Relaxed structures: GeSi3

In GeSi3, every Ge atom was replaced by C or Sn. Each began in the structure of GeSi3, and the atoms and the lattice relaxed within its symmetry.

GeSi3 (P-3m1), relaxed in PBE (VASP):
{"group": "P-3m1", "cell": {"a": 3.895, "c": 12.868}, "sites": [["Ge", "2d", "1/3", "2/3", 0.2193], ["Si", "2d", "1/3", "2/3", 0.03], ["Si", "2d", "1/3", "2/3", 0.5305], ["Si", "2d", "1/3", "2/3", 0.7153]]}

GeSi3 (P-3m1), relaxed in revPBE (GPAW):
{"group": "P-3m1", "cell": {"a": 3.921, "c": 12.951}, "sites": [["Ge", "2d", "1/3", "2/3", 0.2195], ["Si", "2d", "1/3", "2/3", 0.0299], ["Si", "2d", "1/3", "2/3", 0.5304], ["Si", "2d", "1/3", "2/3", 0.715]]}

GeSi3 (P-3m1), relaxed in SCAN (VASP):
{"group": "P-3m1", "cell": {"a": 3.863, "c": 12.771}, "sites": [["Ge", "2d", "1/3", "2/3", 0.2192], ["Si", "2d", "1/3", "2/3", 0.0299], ["Si", "2d", "1/3", "2/3", 0.5304], ["Si", "2d", "1/3", "2/3", 0.7152]]}

CSi3 (P-3m1), relaxed in PBE (VASP):
{"group": "P-3m1", "cell": {"a": 3.409, "c": 11.801}, "sites": [["C", "2d", "1/3", "2/3", 0.208], ["Si", "2d", "1/3", "2/3", 0.0455], ["Si", "2d", "1/3", "2/3", 0.5458], ["Si", "2d", "1/3", "2/3", 0.7458]]}

CSi3 (P-3m1), relaxed in SCAN (VASP):
{"group": "P-3m1", "cell": {"a": 3.407, "c": 11.682}, "sites": [["C", "2d", "1/3", "2/3", 0.2084], ["Si", "2d", "1/3", "2/3", 0.0449], ["Si", "2d", "1/3", "2/3", 0.5439], ["Si", "2d", "1/3", "2/3", 0.744]]}

SnSi3 (P-3m1), relaxed in PBE (VASP):
{"group": "P-3m1", "cell": {"a": 4.052, "c": 13.466}, "sites": [["Si", "2d", "1/3", "2/3", 0.0265], ["Si", "2d", "1/3", "2/3", 0.5273], ["Si", "2d", "1/3", "2/3", 0.7035], ["Sn", "2d", "1/3", "2/3", 0.2219]]}

SnSi3 (P-3m1), relaxed in revPBE (GPAW):
{"group": "P-3m1", "cell": {"a": 4.077, "c": 13.532}, "sites": [["Si", "2d", "1/3", "2/3", 0.0267], ["Si", "2d", "1/3", "2/3", 0.5274], ["Si", "2d", "1/3", "2/3", 0.7037], ["Sn", "2d", "1/3", "2/3", 0.2222]]}

SnSi3 (P-3m1), relaxed in SCAN (VASP):
{"group": "P-3m1", "cell": {"a": 4.019, "c": 13.381}, "sites": [["Si", "2d", "1/3", "2/3", 0.0264], ["Si", "2d", "1/3", "2/3", 0.5274], ["Si", "2d", "1/3", "2/3", 0.7034], ["Sn", "2d", "1/3", "2/3", 0.2217]]}

SnSi3 (P-3m1), held on the lattice of GeSi3, relaxed in PBE (VASP):
{"group": "P-3m1", "cell": {"a": 3.897, "c": 12.86}, "sites": [["Si", "2d", "1/3", "2/3", 0.0245], ["Si", "2d", "1/3", "2/3", 0.5258], ["Si", "2d", "1/3", "2/3", 0.703], ["Sn", "2d", "1/3", "2/3", 0.2195]]}

SnSi3 (P-3m1), held on the lattice of GeSi3, relaxed in SCAN (VASP):
{"group": "P-3m1", "cell": {"a": 3.864, "c": 12.766}, "sites": [["Si", "2d", "1/3", "2/3", 0.0245], ["Si", "2d", "1/3", "2/3", 0.5258], ["Si", "2d", "1/3", "2/3", 0.7026], ["Sn", "2d", "1/3", "2/3", 0.2196]]}
